Relaxed structures: In4GaAs5

Films of In4GaAs5 were cut with (010) or (100) faces. Each has the bulk's composition, and bare surfaces. Indices refer to the conventional cell of the ordered crystal (Imm2). On the cubic axes of the simpler crystal in which Ga and In aren't told apart, (010) is of the type {110} and (100) is of the type {110}. The in-plane lattice was held at the bulk's, and all atoms relaxed.

The (010) surface of In4GaAs5 (Imm2), 10.8 Å film, relaxed in PBE:
10
Lattice="6.0963 0 0 0 4.3123 0 0 0 21.6205" pbc="T T F"
As 3.176 2.156 6.23
In 1.859 0 6.991
In 4.408 2.156 8.633
As 6.001 0 8.785
Ga 1.38 0 10.81
As 2.787 2.156 10.81
As 6.001 0 12.835
In 4.408 2.156 12.988
In 1.859 0 14.629
As 3.176 2.156 15.391
